Relaxed structures: SrRuO3

Biaxial strain was applied to SrRuO3 in the (001) plane. Positive strain is tensile. Indices refer to the conventional cell of the ordered crystal (I4/mcm). The atoms and the rest of the lattice relaxed, so that the only stress is the imposed one.

SrRuO3 (I4/mcm), -0.8% biaxial strain in the (001) plane, spin-polarized, relaxed in PBE (VASP):
{"group": "I4/mcm", "cell": {"a": 5.517, "c": 8.084}, "sites": [["O", "4a", 0, 0, 0.25], ["O", "8h", 0.2011, 0.2989, 0.5], ["Ru", "4c", 0, 0, 0], ["Sr", "4b", 0, 0.5, 0.25]]}

SrRuO3 (I4/mcm), -1.6% biaxial strain in the (001) plane, spin-polarized, relaxed in PBE (VASP):
{"group": "I4/mcm", "cell": {"a": 5.473, "c": 8.145}, "sites": [["O", "4a", 0, 0, 0.25], ["O", "8h", 0.1986, 0.3014, 0.5], ["Ru", "4c", 0, 0, 0], ["Sr", "4b", 0, 0.5, 0.25]]}

SrRuO3 (I4/mcm), -2.4% biaxial strain in the (001) plane, spin-polarized, relaxed in PBE (VASP):
{"group": "I4/mcm", "cell": {"a": 5.428, "c": 8.213}, "sites": [["O", "4a", 0, 0, 0.25], ["O", "8h", 0.1955, 0.3045, 0.5], ["Ru", "4c", 0, 0, 0], ["Sr", "4b", 0, 0.5, 0.25]]}

SrRuO3 (I4/mcm), -2.4% biaxial strain in the (001) plane, other dimensions held, spin-polarized, relaxed in PBE (VASP):
{"group": "I4/mcm", "cell": {"a": 5.428, "c": 8.033}, "sites": [["O", "4a", 0, 0, 0.25], ["O", "8h", 0.1979, 0.3021, 0.5], ["Ru", "4c", 0, 0, 0], ["Sr", "4b", 0, 0.5, 0.25]]}
